Relaxed structures: Si4CGe3

In Si4CGe3, every Si atom was replaced by Sn or Pb. Each began in the structure of Si4CGe3, and the atoms and the lattice relaxed within its symmetry.

Sn4CGe3 (Amm2), relaxed in PBEsol (GPAW):
{"group": "Amm2", "cell": {"a": 4.117, "b": 8.291, "c": 11.714}, "sites": [["C", "2b", 0.5, 0, 0.873], ["Ge", "2b", 0.5, 0, 0.3726], ["Ge", "4d", 0, 0.2442, 0.1257], ["Sn", "2a", 0, 0, 0.5037], ["Sn", "2a", 0, 0, 0.9754], ["Sn", "4e", 0.5, 0.2235, 0.762]]}
